Relaxed structures: AgInSe2

In AgInSe2, one Se atom in 20 was replaced by P, S or As. All runs used one cell of 40 atoms, in which the atoms and the lattice relaxed.

AgInSe2 (started in I-42d), relaxed in HISS (our DFT code):
{"group": "I-4", "cell": {"a": 6.147, "c": 11.799}, "sites": [["Ag", "2a", 0, 0, 0], ["Ag", "2c", 0, 0.5, 0.25], ["In", "2b", 0, 0, 0.5], ["In", "2d", 0, 0.5, 0.75], ["Se", "8g", 0.2379, 0.2502, 0.6249]]}

P substituting for Se in AgInSe2 (I-42d), 1 in 20, relaxed in r2SCAN (our DFT code):
40
Lattice="-9.2163 3.074 5.9355 9.184 -3.0686 5.8835 3.0513 9.2188 5.9053" pbc="T T T"
Ag -0.028 0.012 0.03
In 2.993 0.096 3.026
Ag 0.101 2.986 3.1
Se 4.588 -1.488 4.409
P 1.533 1.556 4.429
Se -1.547 4.649 4.392
In 0.079 0.078 5.825
Ag 2.939 2.996 5.771
In 6.118 -0.003 5.888
Ag -3.025 3.06 5.925
In -0.023 6.138 5.903
Se 4.577 1.552 7.322
Se 7.632 -1.499 7.424
Se -1.495 1.496 7.394
Se -4.641 4.576 7.39
Se 1.483 4.593 7.373
Se -1.518 7.667 7.397
Se 4.638 7.705 7.387
Ag 3.048 0 8.847
In 6.067 3.093 8.828
Ag 3.022 6.187 8.828
In -0.03 3.06 8.858
Ag -3.136 6.156 8.887
In -0.01 9.196 8.877
Se 1.506 1.57 10.345
Se -1.56 4.57 10.342
Se 4.551 4.586 10.324
Se 10.7 4.577 10.322
Se -1.54 10.722 10.341
Se -4.642 7.733 10.389
Se 1.513 7.716 10.373
In 3.054 3.061 11.822
Ag -0.02 6.129 11.835
Ag 6.109 6.164 11.805
In -3.091 9.256 11.837
Se 1.534 4.58 13.316
Se -1.615 7.673 13.292
Se 4.517 7.681 13.282
In 3.023 6.161 14.764
Ag -0.06 9.223 14.772

P substituting for Se in AgInSe2 (I-42d), 1 in 20, relaxed in PBEsol (our DFT code):
40
Lattice="-9.0639 3.0236 5.9468 9.0502 -3.0134 5.9202 3.0144 9.0673 5.9378" pbc="T T T"
In 2.929 0.105 3.046
Ag 0.097 2.94 3.063
Se 4.512 -1.5 4.422
Se -4.514 1.523 4.448
P 1.513 1.593 4.449
Se -1.501 4.519 4.423
In 0.095 0.096 5.844
Ag 2.907 2.949 5.843
In 6.02 -0.005 5.916
Ag -2.975 3.008 5.946
In -0.007 6.033 5.938
Ag 2.995 9.072 5.96
Se 7.559 -1.476 7.441
Se -1.502 1.475 7.425
Se 4.487 1.532 7.378
Se -4.524 4.497 7.418
Se 1.524 4.528 7.422
Se -1.525 7.544 7.43
Se 4.534 7.575 7.428
Ag 3.013 0 8.882
In -0.016 3.014 8.897
In 6.004 3.034 8.889
Ag -3.074 6.052 8.91
Ag 2.999 6.084 8.894
In 0.009 9.047 8.915
Se 1.501 1.505 10.388
Se -1.527 4.541 10.38
Se 10.55 4.55 10.38
Se 4.509 4.557 10.382
Se -4.557 7.553 10.425
Se 1.512 7.56 10.425
In 3.024 3.015 11.876
Ag -0.01 6.032 11.871
Ag 6.038 6.067 11.869
In -3.03 9.096 11.878
Se -1.523 7.55 13.348
Se 4.508 7.563 13.342
Se 1.487 4.521 13.362
In 3.001 6.059 14.831
Ag -0.038 9.069 14.838

P substituting for Se in AgInSe2 (I-42d), 1 in 20, relaxed in HSE06 (VASP):
40
Lattice="-9.2368 3.0846 5.9513 9.1927 -3.0742 5.8784 3.0483 9.2397 5.9115" pbc="T T T"
Ag -0.025 0.01 0.026
In 2.998 0.093 3.024
Ag 0.1 3.01 3.087
Se 4.594 -1.473 4.415
P 1.531 1.545 4.435
Se -1.558 4.669 4.4
In 0.064 0.08 5.837
Ag 2.943 3.016 5.786
In 6.132 -0.002 5.889
Ag -3.054 3.075 5.936
In -0.034 6.154 5.907
Se 4.589 1.55 7.317
Se 7.629 -1.507 7.431
Se -1.496 1.507 7.398
Se -4.673 4.593 7.411
Se 1.455 4.603 7.377
Se -1.511 7.691 7.402
Se 4.651 7.721 7.395
In 6.066 3.097 8.827
Ag 3.02 6.195 8.838
Ag 3.041 0.002 8.857
In -0.043 3.067 8.866
Ag -3.139 6.178 8.9
In -0.024 9.218 8.893
Se 4.551 4.575 10.329
Se 10.706 4.571 10.321
Se 1.497 1.592 10.354
Se -1.567 4.566 10.358
Se 1.507 7.75 10.38
Se -4.662 7.768 10.404
Se -1.559 10.726 10.358
In 3.046 3.07 11.831
Ag -0.034 6.156 11.847
Ag 6.101 6.183 11.81
In -3.112 9.277 11.858
Se 1.543 4.599 13.323
Se -1.649 7.692 13.313
Se 4.495 7.704 13.289
In 3.013 6.184 14.777
Ag -0.077 9.253 14.793

S substituting for Se in AgInSe2 (I-42d), 1 in 20, relaxed in r2SCAN (our DFT code):
40
Lattice="-9.1923 3.0727 5.915 9.2003 -3.0723 5.9272 3.0698 9.2187 5.9235" pbc="T T T"
In 3.044 0.008 2.994
Ag 0.119 2.997 3.081
Se 4.61 -1.484 4.449
S 1.537 1.389 4.439
Se -1.52 4.634 4.425
Ag 2.96 2.987 5.799
Ag 9.17 -3.052 5.94
In 0.034 0.011 5.893
In 6.149 0.007 5.938
Ag -3.1 3.106 5.921
In 0.001 6.143 5.911
Se -1.465 1.558 7.357
Se 4.629 1.57 7.361
Se -4.656 4.625 7.436
Se 1.512 4.59 7.364
Se -1.481 7.678 7.408
Se 4.628 7.7 7.418
Se 7.644 -1.5 7.452
Ag 3.103 0.024 8.874
In 0.019 3.077 8.87
In 6.138 3.064 8.875
Ag 3.068 6.115 8.873
Ag -3.064 6.166 8.912
In 0.011 9.221 8.885
Se 1.539 1.575 10.363
Se -1.512 4.57 10.359
Se 4.61 4.558 10.372
Se 10.726 4.587 10.362
Se -4.626 7.729 10.375
Se 1.557 7.724 10.358
Se -1.536 10.709 10.366
Ag 6.15 6.141 11.846
In 3.06 3.077 11.854
Ag 0.019 6.152 11.851
In -3.079 9.223 11.852
Se -1.567 7.695 13.323
Se 4.581 7.698 13.319
Se 1.567 4.601 13.352
In 3.074 6.165 14.796
Ag 0.027 9.254 14.772

S substituting for Se in AgInSe2 (I-42d), 1 in 20, relaxed in PBEsol (our DFT code):
40
Lattice="-9.0713 3.0303 5.9105 9.0799 -3.0298 5.9238 3.0299 9.0916 5.9198" pbc="T T T"
In 3.002 0.016 2.993
Ag 0.11 2.953 3.066
Se 4.548 -1.502 4.444
S 1.517 1.425 4.437
Se -1.497 4.523 4.423
Ag 2.928 2.945 5.809
Ag 9.056 -3.013 5.936
In 0.036 0.019 5.887
In 6.069 0.008 5.935
Ag -3.053 3.056 5.915
In 0.003 6.056 5.909
Se 7.587 -1.483 7.443
Se -1.492 1.535 7.359
Se 4.526 1.546 7.362
Se 1.538 4.525 7.362
Se -4.548 4.56 7.424
Se -1.506 7.571 7.401
Se 4.526 7.594 7.415
Ag 3.055 0.02 8.869
In 0.016 3.037 8.867
In 6.061 3.02 8.871
Ag 3.027 6.033 8.87
Ag -3.026 6.08 8.9
In 0.011 9.093 8.879
Se 1.519 1.511 10.356
Se 4.553 4.541 10.363
Se -1.493 4.556 10.353
Se 10.586 4.567 10.358
Se -4.567 7.577 10.367
Se 1.538 7.577 10.353
Se -1.517 10.605 10.357
In 3.023 3.036 11.844
Ag 0.022 6.066 11.843
Ag 6.071 6.059 11.838
In -3.039 9.095 11.843
Se 1.504 4.535 13.343
Se -1.5 7.588 13.313
Se 4.563 7.591 13.308
In 3.033 6.08 14.786
Ag 0.023 9.122 14.769

S substituting for Se in AgInSe2 (I-42d), 1 in 20, relaxed in HISS (our DFT code):
40
Lattice="-9.1864 3.0698 5.8779 9.1971 -3.0697 5.8943 3.0693 9.2095 5.8889" pbc="T T T"
In 3.034 0.017 2.983
Ag 0.091 2.999 3.037
Se 4.602 -1.445 4.423
S 1.538 1.376 4.415
Se -1.522 4.664 4.404
Ag 2.988 2.991 5.792
Ag 9.182 -3.061 5.9
In 0.042 0.021 5.853
In 6.148 0.005 5.902
Ag -3.086 3.093 5.892
In 0.004 6.139 5.876
Se -1.431 1.55 7.322
Se 4.663 1.555 7.332
Se 1.479 4.586 7.322
Se 7.608 -1.515 7.394
Se -4.685 4.614 7.386
Se -1.448 7.671 7.363
Se 4.661 7.69 7.379
Ag 3.088 0.011 8.828
In 0.017 3.075 8.819
In 6.136 3.061 8.827
Ag 3.063 6.112 8.824
In 0.01 9.212 8.833
Ag -3.064 6.154 8.85
Se 1.54 1.61 10.303
Se -1.509 4.538 10.299
Se 4.611 4.525 10.311
Se 10.724 4.551 10.301
Se -4.617 7.757 10.31
Se 1.559 7.756 10.299
Se -1.53 10.67 10.307
In 3.065 3.074 11.784
Ag 0.027 6.146 11.778
Ag 6.154 6.133 11.775
In -3.072 9.215 11.781
Se -1.595 7.681 13.24
Se 4.548 7.686 13.233
Se 1.604 4.598 13.27
In 3.076 6.159 14.708
Ag 0.017 9.238 14.689

S substituting for Se in AgInSe2 (I-42d), 1 in 20, relaxed in HSE06 (VASP):
40
Lattice="-9.2194 3.0801 5.9169 9.2314 -3.0753 5.933 3.0789 9.2289 5.9318" pbc="T T T"
In 3.045 0.017 3.003
Ag 0.093 3.005 3.058
S 1.544 1.398 4.444
Se -1.526 4.657 4.434
Se 4.62 -1.464 4.451
Ag 2.994 2.996 5.833
Ag 9.213 -3.066 5.941
In 0.041 0.023 5.892
In 6.169 0.007 5.94
Ag -3.098 3.102 5.932
In 0.003 6.152 5.917
Se 7.652 -1.514 7.444
Se -1.451 1.557 7.371
Se 4.666 1.562 7.381
Se -4.685 4.628 7.435
Se 1.501 4.598 7.373
Se -1.469 7.688 7.414
Se 4.662 7.707 7.43
Ag 3.101 0.016 8.885
In 0.017 3.085 8.88
In 6.16 3.069 8.888
Ag 3.074 6.126 8.884
Ag -3.077 6.171 8.911
In 0.01 9.232 8.895
Se 1.546 1.6 10.372
Se -1.515 4.568 10.367
Se 4.629 4.554 10.38
Se 10.763 4.577 10.371
Se -4.634 7.758 10.382
Se 1.564 7.757 10.37
Se -1.536 10.712 10.377
In 3.077 3.084 11.862
Ag 6.174 6.148 11.858
Ag 0.026 6.161 11.86
In -3.083 9.238 11.861
Se -1.584 7.703 13.33
Se 4.58 7.707 13.325
Se 1.596 4.611 13.36
In 3.088 6.175 14.809
Ag 0.017 9.263 14.791

As substituting for Se in AgInSe2 (I-42d), 1 in 20, spin-polarized, relaxed in r2SCAN (our DFT code):
40
Lattice="-9.2527 3.0781 5.9606 9.2001 -3.079 5.8802 3.0482 9.2322 5.9062" pbc="T T T"
In 3.021 0.078 3.013
Ag 0.004 3.107 2.969
Se 4.594 -1.509 4.411
As 1.522 1.65 4.432
Se -1.586 4.67 4.419
In 6.127 -0.026 5.89
In 0.048 0.063 5.859
Ag -3.028 3.041 5.947
Ag 3.032 3.121 5.898
In -0.044 6.154 5.912
Ag 3.052 9.225 5.922
Se 4.581 1.516 7.344
Se 7.635 -1.55 7.407
Se -1.529 1.472 7.435
Se -4.657 4.565 7.392
Se 1.434 4.609 7.412
Se -1.539 7.686 7.4
Se 4.65 7.697 7.39
In 6.059 3.093 8.831
Ag 3.017 6.202 8.838
Ag 3.024 -0.018 8.874
In -0.067 3.048 8.887
Ag -3.138 6.141 8.874
In -0.036 9.201 8.897
Se 4.539 4.583 10.324
Se 10.72 4.558 10.326
Se 1.492 1.566 10.361
Se -1.592 4.559 10.373
Se -4.637 7.742 10.381
Se 1.493 7.719 10.385
Se -1.56 10.731 10.36
In 3.057 3.049 11.829
Ag -0.051 6.141 11.845
Ag 6.089 6.171 11.804
In -3.108 9.262 11.857
Se 1.544 4.599 13.301
Se -1.65 7.666 13.319
Se 4.502 7.681 13.297
In 3.016 6.162 14.788
Ag -0.093 9.203 14.816

As substituting for Se in AgInSe2 (I-42d), 1 in 20, spin-polarized, relaxed in PBEsol (our DFT code):
40
Lattice="-9.111 3.0241 5.9682 9.0802 -3.0184 5.9168 3.0181 9.0716 5.9388" pbc="T T T"
In 2.964 0.095 3.022
Ag 0.005 3.037 2.964
Se -1.537 4.529 4.438
Se -4.529 1.52 4.463
As 1.514 1.68 4.456
In 6.038 -0.021 5.91
In 0.061 0.081 5.875
In -0.023 6.039 5.941
Ag -2.98 2.992 5.965
Ag 3.005 3.052 5.95
Ag 3.011 9.059 5.952
Se 7.575 -1.514 7.426
Se 4.497 1.491 7.397
Se -4.537 4.491 7.416
Se -1.546 7.548 7.432
Se 4.555 7.567 7.422
Se -1.536 1.455 7.462
Se 1.49 4.541 7.457
Ag 2.999 -0.023 8.908
In -0.042 3 8.922
In 6.001 3.034 8.886
Ag -3.082 6.041 8.911
Ag 3.004 6.103 8.896
In -0.012 9.04 8.927
Se 1.491 1.495 10.402
Se -1.553 4.532 10.405
Se 10.584 4.531 10.38
Se 4.505 4.555 10.378
Se 1.495 7.55 10.435
Se -4.559 7.556 10.426
Se 7.535 7.556 10.366
In 3.033 3.001 11.874
Ag -0.036 6.037 11.887
Ag 6.031 6.067 11.874
In -3.04 9.097 11.896
Se 1.501 4.527 13.351
Se -1.553 7.537 13.374
Se 4.501 7.556 13.355
In 3 6.053 14.852
Ag -0.071 9.054 14.879

As substituting for Se in AgInSe2 (I-42d), 1 in 20, spin-polarized, relaxed in HISS (our DFT code):
40
Lattice="-9.2316 3.0817 5.9523 9.1584 -3.0849 5.841 3.0283 9.2478 5.8752" pbc="T T T"
Ag 0.002 0.009 0.02
In 3.029 0.026 2.959
Ag 0.018 3.173 2.96
Se 4.58 -1.486 4.4
As 1.506 1.547 4.41
Se -1.599 4.706 4.416
In 0.004 0.026 5.881
In 6.11 -0.023 5.866
Ag -3.071 3.055 5.916
Ag 3.003 3.173 5.86
In -0.055 6.166 5.888
Se 4.574 1.53 7.275
Se 4.643 7.69 7.34
Se 7.582 -1.536 7.391
Se -1.522 1.491 7.398
Se -4.692 4.579 7.382
Se 1.374 4.612 7.378
Se -1.505 7.709 7.365
Ag 3.009 0.007 8.83
In 6.023 3.088 8.774
Ag -3.111 6.152 8.837
Ag 2.999 6.191 8.817
In -0.083 3.052 8.85
In -0.048 9.229 8.857
Se 1.465 1.597 10.317
Se -1.599 4.526 10.337
Se 4.518 4.54 10.28
Se 10.672 4.524 10.272
Se -4.637 7.775 10.327
Se 1.47 7.765 10.329
Se -1.587 10.703 10.314
Ag 6.042 6.183 11.745
In 3.021 3.054 11.775
Ag -0.083 6.168 11.789
In -3.122 9.259 11.808
Se 1.554 4.62 13.23
Se 4.442 7.69 13.246
Se -1.699 7.681 13.278
In 2.98 6.172 14.723
Ag -0.097 9.223 14.762

As substituting for Se in AgInSe2 (I-42d), 1 in 20, spin-polarized, relaxed in HSE06 (VASP):
40
Lattice="-9.2674 3.0911 5.9882 9.1977 -3.0871 5.8783 3.0408 9.2637 5.9184" pbc="T T T"
Ag 0.004 0.001 0.021
In 3.034 0.044 2.992
Ag 0.012 3.163 2.976
Se 4.6 -1.499 4.427
As 1.513 1.594 4.437
Se -1.602 4.698 4.443
In 0.015 0.044 5.903
In 6.135 -0.018 5.9
Ag 3.015 3.16 5.896
In -0.053 6.177 5.926
Ag -3.075 3.06 5.959
Se 4.581 1.532 7.33
Se 7.627 -1.542 7.431
Se -1.537 1.494 7.446
Se -4.691 4.59 7.428
Se 1.402 4.62 7.424
Se -1.526 7.721 7.415
Se 4.651 7.708 7.399
In 6.049 3.1 8.835
Ag 3.016 0.003 8.887
In -0.081 3.061 8.907
Ag -3.13 6.169 8.895
Ag 3.006 6.209 8.872
In -0.049 9.242 8.92
Se 4.537 4.573 10.346
Se 10.716 4.555 10.338
Se 1.476 1.589 10.384
Se -1.601 4.559 10.401
Se -4.653 7.78 10.401
Se 1.479 7.765 10.401
Se -1.589 10.743 10.385
Ag 6.071 6.198 11.824
In 3.039 3.064 11.852
Ag -0.076 6.178 11.871
In -3.133 9.285 11.889
Se 1.549 4.628 13.322
Se 4.475 7.708 13.327
Se -1.686 7.699 13.361
In 2.997 6.19 14.82
Ag -0.103 9.245 14.856
